Relaxed structures: In2Ga6P7As

In In2Ga6P7As, one Ga atom in 18 (site 6 of 6) was replaced by B, Cd or Hg. All runs used one cell of 48 atoms, in which the atoms and the lattice relaxed.

In2Ga6P7As (R3m), relaxed in HSE06:
{"group": "R3m", "cell": {"a": 3.959, "c": 77.833}, "sites": [["As", "3a", 0, 0, 0.2188], ["Ga", "3a", 0, 0, 0.0023], ["Ga", "3a", 0, 0, 0.1227], ["Ga", "3a", 0, 0, 0.2503], ["Ga", "3a", 0, 0, 0.3757], ["Ga", "3a", 0, 0, 0.7492], ["Ga", "3a", 0, 0, 0.8746], ["In", "3a", 0, 0, 0.4985], ["In", "3a", 0, 0, 0.6261], ["P", "3a", 0, 0, 0.0922], ["P", "3a", 0, 0, 0.3453], ["P", "3a", 0, 0, 0.4657], ["P", "3a", 0, 0, 0.5934], ["P", "3a", 0, 0, 0.7188], ["P", "3a", 0, 0, 0.8443], ["P", "3a", 0, 0, 0.972]]}

B substituting for Ga (site 6 of 6) in In2Ga6P7As (R3m), 1 in 18, relaxed in r2SCAN:
48
Lattice="-5.8865 -3.3985 0.0001 0 -6.7971 0.0001 0 -2.2661 25.762" pbc="T T T"
P -5.864 -10.183 2.07
P -3.924 -6.822 2.07
P -1.984 -3.386 2.07
In -1.948 -7.922 3.075
In -3.924 -4.548 3.076
In -0.015 -4.523 3.075
P -1.957 -7.927 5.624
P -3.924 -4.537 5.625
P -0.005 -4.529 5.623
Ga -3.924 -9.062 6.376
Ga -1.962 -5.665 6.391
Ga -0.001 -2.266 6.391
As -3.924 -9.061 8.828
As -1.96 -5.665 8.838
As -0.002 -2.267 8.838
Ga -5.882 -10.197 9.689
Ga -3.924 -6.796 9.689
Ga -1.966 -3.399 9.689
P -5.88 -10.199 12.032
P -3.924 -6.792 12.032
P -1.968 -3.401 12.032
In -1.962 -7.93 13.027
In 0 -4.531 13.027
In -3.924 -4.532 13.057
P -1.962 -7.93 15.572
P -3.924 -4.532 15.611
P 0 -4.532 15.572
Ga -3.924 -9.048 16.349
Ga -1.949 -5.672 16.35
Ga -0.013 -2.273 16.35
P -3.924 -9.029 18.711
P -1.933 -5.681 18.712
P -0.029 -2.283 18.712
Ga -5.839 -10.223 19.477
Ga -3.924 -6.743 19.477
Ga -2.009 -3.426 19.477
P -5.668 -10.322 21.839
P -3.924 -6.545 21.839
P -2.181 -3.525 21.839
Ga -1.962 -7.93 22.495
B -3.924 -4.532 22.5
Ga 0 -4.532 22.495
P -3.924 -4.532 24.538
P -1.962 -7.93 24.823
P 0 -4.532 24.823
Ga -3.924 -9.102 25.483
Ga -5.852 -5.645 25.483
Ga -1.996 -5.645 25.483

B substituting for Ga (site 6 of 6) in In2Ga6P7As (R3m), 1 in 18, relaxed in PBEsol:
48
Lattice="-5.8677 -3.3877 0.0001 0 -6.7755 0.0001 0 -2.259 25.6795" pbc="T T T"
P -5.844 -10.15 2.06
P -3.912 -6.802 2.06
P -1.98 -3.375 2.06
In -1.94 -7.896 3.063
In -3.912 -4.536 3.064
In -0.016 -4.508 3.063
P -1.95 -7.902 5.599
P -3.912 -4.524 5.601
P -0.006 -4.514 5.599
Ga -3.912 -9.033 6.347
Ga -1.955 -5.647 6.365
Ga -0.001 -2.259 6.365
As -3.912 -9.032 8.795
As -1.954 -5.648 8.807
As -0.002 -2.26 8.807
Ga -5.863 -10.164 9.662
Ga -3.912 -6.774 9.662
Ga -1.961 -3.389 9.662
P -5.86 -10.167 11.999
P -3.912 -6.769 11.999
P -1.964 -3.391 11.999
In -1.955 -7.904 12.991
In -3.912 -4.518 13.026
In -0.001 -4.517 12.991
P -1.956 -7.905 15.523
P 0 -4.517 15.523
P -3.912 -4.517 15.568
Ga -3.912 -9.018 16.298
Ga -1.942 -5.655 16.299
Ga -0.014 -2.267 16.299
P -3.912 -8.998 18.655
P -1.925 -5.665 18.656
P -0.031 -2.277 18.656
Ga -5.819 -10.191 19.419
Ga -3.912 -6.72 19.419
Ga -2.004 -3.416 19.418
P -5.64 -10.295 21.776
P -3.912 -6.513 21.776
P -2.184 -3.519 21.776
Ga -1.956 -7.905 22.42
B -3.912 -4.517 22.421
Ga 0 -4.517 22.42
P -3.912 -4.517 24.447
P -1.956 -7.905 24.745
P 0 -4.518 24.745
Ga -3.912 -9.078 25.396
Ga -5.83 -5.625 25.396
Ga -1.994 -5.625 25.396

B substituting for Ga (site 6 of 6) in In2Ga6P7As (R3m), 1 in 18, relaxed in HSE06:
48
Lattice="-5.8954 -3.4037 0 0 -6.8074 0.0001 0 -2.2693 25.7837" pbc="T T T"
P -5.873 -10.198 2.078
P -3.93 -6.833 2.078
P -1.987 -3.391 2.078
In -1.951 -7.934 3.074
In -3.93 -4.555 3.075
In -0.014 -4.53 3.074
P -1.96 -7.939 5.621
P -3.93 -4.544 5.622
P -0.005 -4.535 5.621
Ga -3.93 -9.076 6.376
Ga -1.965 -5.673 6.391
Ga -0.001 -2.269 6.391
As -3.93 -9.075 8.835
As -1.963 -5.674 8.845
As -0.002 -2.27 8.845
Ga -5.891 -10.212 9.7
Ga -3.93 -6.806 9.7
Ga -1.969 -3.404 9.7
P -5.889 -10.214 12.051
P -3.93 -6.802 12.051
P -1.971 -3.406 12.051
In -1.965 -7.942 13.037
In 0 -4.538 13.037
In -3.93 -4.539 13.066
P -1.965 -7.942 15.58
P -3.93 -4.539 15.618
P 0 -4.538 15.58
Ga -3.93 -9.062 16.359
Ga -1.952 -5.68 16.36
Ga -0.013 -2.277 16.36
P -3.93 -9.042 18.727
P -1.935 -5.69 18.728
P -0.03 -2.287 18.728
Ga -5.846 -10.239 19.495
Ga -3.93 -6.751 19.495
Ga -2.014 -3.432 19.495
P -5.669 -10.342 21.863
P -3.93 -6.546 21.863
P -2.192 -3.535 21.863
Ga -1.965 -7.942 22.516
B -3.93 -4.538 22.518
Ga 0 -4.538 22.516
P -3.93 -4.538 24.554
P -1.965 -7.942 24.848
P 0 -4.538 24.848
Ga -3.93 -9.118 25.505
Ga -5.86 -5.652 25.505
Ga -2.001 -5.652 25.505

Cd substituting for Ga (site 6 of 6) in In2Ga6P7As (R3m), 1 in 18, relaxed in r2SCAN:
48
Lattice="-5.9484 -3.4331 0.0009 0 -6.8662 0.0018 0 -2.2955 25.9548" pbc="T T T"
P -3.966 -6.854 2.2
P -0.014 -6.877 2.202
P -1.969 -3.444 2.201
In -5.938 -8.019 3.172
In -1.993 -8.019 3.172
In -3.966 -4.568 3.17
P -5.946 -8.015 5.734
P -1.986 -8.015 5.734
P -3.966 -4.577 5.732
Ga -3.966 -9.158 6.479
Ga -1.983 -5.724 6.47
Ga 0 -2.291 6.469
As -3.966 -9.159 8.933
As -5.948 -5.724 8.927
As -1.984 -5.724 8.927
Ga -3.966 -6.868 9.767
Ga -0.002 -6.868 9.768
Ga -1.981 -3.435 9.767
P -3.966 -6.872 12.113
P -0.003 -6.868 12.112
P -1.98 -3.435 12.112
In -1.983 -8.013 13.106
In -3.966 -4.579 13.089
In 0 -4.58 13.105
P -3.966 -4.58 15.629
P 0 -4.581 15.65
P -1.983 -8.014 15.651
Ga -3.966 -9.165 16.402
Ga -5.941 -5.72 16.4
Ga -1.99 -5.72 16.4
P -3.966 -9.176 18.756
P -5.933 -5.716 18.754
P -1.999 -5.716 18.754
Ga -3.966 -6.895 19.52
Ga -0.024 -6.855 19.52
Ga -1.959 -3.422 19.519
P -3.966 -6.999 21.86
P -0.108 -6.81 21.86
P -1.874 -3.377 21.859
Ga -1.983 -8.015 22.618
Cd -3.966 -4.582 22.614
Ga 0 -4.582 22.617
P -1.983 -8.019 25.017
P 0 -4.586 25.016
P -3.966 -4.587 25.15
Ga -3.966 -9.163 25.782
Ga -1.983 -5.73 25.782
Ga 0 -2.297 25.781

Cd substituting for Ga (site 6 of 6) in In2Ga6P7As (R3m), 1 in 18, relaxed in PBEsol:
48
Lattice="-5.9288 -3.4217 0.001 0 -6.8434 0.002 0 -2.2886 25.8678" pbc="T T T"
P -0.014 -6.854 2.19
P -3.953 -6.831 2.189
P -1.963 -3.432 2.189
In -5.918 -7.992 3.159
In -1.987 -7.992 3.159
In -3.953 -4.552 3.157
P -5.926 -7.988 5.708
P -1.979 -7.988 5.708
P -3.953 -4.562 5.706
Ga -3.953 -9.127 6.45
Ga -1.976 -5.705 6.439
Ga 0 -2.283 6.438
As -3.953 -9.128 8.9
As -5.928 -5.705 8.893
As -1.977 -5.705 8.893
Ga -3.953 -6.845 9.738
Ga -0.003 -6.845 9.739
Ga -1.974 -3.423 9.738
P -3.953 -6.851 12.078
P -0.004 -6.846 12.078
P -1.973 -3.424 12.077
In -1.977 -7.987 13.071
In -3.953 -4.565 13.053
In 0 -4.565 13.07
P -1.976 -7.988 15.603
P -3.953 -4.566 15.58
P 0 -4.566 15.602
Ga -3.953 -9.136 16.35
Ga -5.922 -5.702 16.348
Ga -1.983 -5.702 16.348
P -3.953 -9.146 18.699
P -5.913 -5.698 18.697
P -1.992 -5.698 18.697
Ga -3.953 -6.872 19.457
Ga -0.023 -6.834 19.457
Ga -1.954 -3.412 19.456
P -3.953 -6.963 21.794
P -0.097 -6.794 21.793
P -1.879 -3.372 21.792
Ga -1.976 -7.989 22.539
Cd -3.953 -4.568 22.539
Ga 0 -4.568 22.538
P -1.976 -7.993 24.931
P 0 -4.571 24.93
P -3.953 -4.572 25.054
Ga -3.953 -9.133 25.689
Ga -1.976 -5.712 25.69
Ga 0 -2.29 25.689

Cd substituting for Ga (site 6 of 6) in In2Ga6P7As (R3m), 1 in 18, relaxed in HSE06:
48
Lattice="-5.9531 -3.437 -0.0003 0 -6.874 -0.0005 0 -2.2894 26.0294" pbc="T T T"
P -3.969 -6.857 2.216
P -0.014 -6.882 2.216
P -1.97 -3.445 2.216
In -5.943 -8.025 3.184
In -1.995 -8.025 3.184
In -3.969 -4.57 3.184
P -5.95 -8.021 5.743
P -1.987 -8.021 5.743
P -3.969 -4.579 5.743
Ga -3.969 -9.165 6.494
Ga -1.985 -5.728 6.486
Ga 0 -2.291 6.486
As -5.952 -5.727 8.949
As -1.985 -5.727 8.949
As -3.969 -9.166 8.955
Ga -3.969 -6.874 9.8
Ga -0.002 -6.873 9.8
Ga -1.982 -3.436 9.801
P -3.969 -6.876 12.151
P -0.003 -6.872 12.151
P -1.981 -3.435 12.151
In -1.985 -8.019 13.141
In -3.969 -4.582 13.126
In 0 -4.582 13.142
P -1.984 -8.019 15.682
P -3.969 -4.582 15.662
P 0 -4.582 15.682
Ga -3.969 -9.173 16.438
Ga -5.946 -5.723 16.438
Ga -1.991 -5.723 16.438
P -3.969 -9.183 18.797
P -5.937 -5.718 18.797
P -2.001 -5.718 18.797
Ga -3.969 -6.902 19.567
Ga -0.025 -6.859 19.567
Ga -1.96 -3.422 19.567
P -3.969 -6.996 21.912
P -0.107 -6.81 21.912
P -1.877 -3.373 21.912
Ga -1.985 -8.018 22.69
Cd -3.969 -4.581 22.69
Ga 0 -4.581 22.69
P -1.984 -8.017 25.094
P 0 -4.58 25.094
P -3.969 -4.58 25.224
Ga -3.969 -9.165 25.865
Ga -5.952 -5.725 25.864
Ga -1.986 -5.725 25.864

Hg substituting for Ga (site 6 of 6) in In2Ga6P7As (R3m), 1 in 18, relaxed in r2SCAN:
48
Lattice="-5.9473 -3.4329 0.0007 0 -6.8658 0.0013 0 -2.2936 25.9452" pbc="T T T"
P -3.965 -6.855 2.198
P -0.012 -6.875 2.199
P -1.971 -3.442 2.199
In -5.938 -8.017 3.17
In -1.992 -8.017 3.17
In -3.965 -4.569 3.169
P -5.945 -8.014 5.731
P -1.985 -8.014 5.731
P -3.965 -4.577 5.729
Ga -3.965 -9.157 6.476
Ga -1.983 -5.723 6.468
Ga 0 -2.291 6.467
As -3.965 -9.157 8.929
As -5.947 -5.723 8.924
As -1.983 -5.723 8.924
Ga -3.965 -6.868 9.763
Ga -0.002 -6.867 9.763
Ga -1.98 -3.434 9.762
P -3.965 -6.871 12.108
P -0.003 -6.867 12.108
P -1.98 -3.434 12.108
In -1.983 -8.012 13.098
In -3.965 -4.578 13.082
In 0 -4.579 13.097
P -1.982 -8.012 15.645
P -3.965 -4.579 15.625
P 0 -4.579 15.644
Ga -3.965 -9.163 16.395
Ga -5.941 -5.719 16.393
Ga -1.989 -5.719 16.393
P -5.933 -5.715 18.75
P -1.997 -5.715 18.75
P -3.965 -9.173 18.751
Ga -3.965 -6.89 19.51
Ga -0.02 -6.856 19.51
Ga -1.962 -3.423 19.509
P -3.965 -6.99 21.854
P -0.104 -6.81 21.853
P -1.879 -3.377 21.852
Ga -1.982 -8.013 22.618
Hg -3.965 -4.579 22.594
Ga 0 -4.58 22.617
P -1.982 -8.017 25.009
P 0 -4.584 25.009
P -3.965 -4.585 25.133
Ga -3.965 -9.161 25.772
Ga -1.982 -5.728 25.773
Ga 0 -2.295 25.773

Hg substituting for Ga (site 6 of 6) in In2Ga6P7As (R3m), 1 in 18, relaxed in PBEsol:
48
Lattice="-5.928 -3.4215 0.0008 0 -6.843 0.0015 0 -2.2868 25.8619" pbc="T T T"
P -0.012 -6.852 2.19
P -3.952 -6.832 2.188
P -1.964 -3.431 2.189
In -5.918 -7.99 3.158
In -1.986 -7.99 3.158
In -3.952 -4.553 3.157
P -5.925 -7.987 5.707
P -1.979 -7.987 5.707
P -3.952 -4.561 5.705
Ga -3.952 -9.126 6.448
Ga -1.976 -5.704 6.439
Ga 0 -2.283 6.438
As -3.952 -9.127 8.898
As -5.927 -5.704 8.892
As -1.977 -5.704 8.892
Ga -3.952 -6.845 9.735
Ga -0.002 -6.844 9.735
Ga -1.974 -3.423 9.735
P -3.952 -6.849 12.075
P -0.003 -6.845 12.075
P -1.973 -3.423 12.075
In -3.952 -4.564 13.048
In -1.976 -7.986 13.065
In 0 -4.564 13.065
P -1.976 -7.986 15.599
P -3.952 -4.565 15.577
P 0 -4.565 15.598
Ga -3.952 -9.134 16.344
Ga -5.921 -5.701 16.343
Ga -1.983 -5.701 16.343
P -3.952 -9.143 18.695
P -5.914 -5.697 18.694
P -1.99 -5.697 18.694
Ga -3.952 -6.867 19.45
Ga -0.02 -6.834 19.449
Ga -1.957 -3.413 19.448
P -3.952 -6.957 21.789
P -0.094 -6.794 21.788
P -1.882 -3.373 21.787
Ga -1.976 -7.987 22.541
Hg -3.952 -4.565 22.525
Ga 0 -4.566 22.54
P -1.976 -7.991 24.927
P 0 -4.57 24.926
P -3.952 -4.571 25.043
Ga -3.952 -9.131 25.685
Ga -1.976 -5.71 25.686
Ga 0 -2.288 25.685

Hg substituting for Ga (site 6 of 6) in In2Ga6P7As (R3m), 1 in 18, relaxed in HSE06:
48
Lattice="-5.9518 -3.4363 -0.0003 0 -6.8727 -0.0007 0 -2.2883 26.0205" pbc="T T T"
P -3.968 -6.857 2.215
P -0.012 -6.879 2.214
P -1.972 -3.443 2.214
In -5.942 -8.023 3.181
In -1.993 -8.023 3.181
In -3.968 -4.57 3.182
P -5.949 -8.019 5.74
P -1.986 -8.019 5.74
P -3.968 -4.578 5.74
Ga -3.968 -9.163 6.49
Ga -1.984 -5.726 6.483
Ga 0 -2.29 6.483
As -5.951 -5.726 8.946
As -1.985 -5.726 8.946
As -3.968 -9.163 8.951
Ga -3.968 -6.872 9.795
Ga -0.002 -6.871 9.795
Ga -1.982 -3.435 9.796
P -3.968 -6.874 12.147
P -0.003 -6.87 12.147
P -1.981 -3.434 12.147
In -1.984 -8.017 13.134
In -3.968 -4.581 13.12
In 0 -4.581 13.135
P -1.984 -8.017 15.677
P -3.968 -4.581 15.658
P 0 -4.581 15.677
Ga -3.968 -9.17 16.431
Ga -5.945 -5.722 16.432
Ga -1.99 -5.722 16.432
P -3.968 -9.18 18.792
P -5.937 -5.718 18.793
P -1.999 -5.718 18.793
Ga -3.968 -6.896 19.557
Ga -0.021 -6.86 19.558
Ga -1.963 -3.423 19.558
P -3.968 -6.985 21.906
P -0.099 -6.813 21.906
P -1.885 -3.377 21.907
Ga -1.984 -8.016 22.692
Hg -3.968 -4.58 22.677
Ga 0 -4.58 22.693
P -1.984 -8.015 25.087
P 0 -4.578 25.088
P -3.968 -4.578 25.206
Ga -3.968 -9.162 25.858
Ga -5.95 -5.723 25.857
Ga -1.986 -5.723 25.857
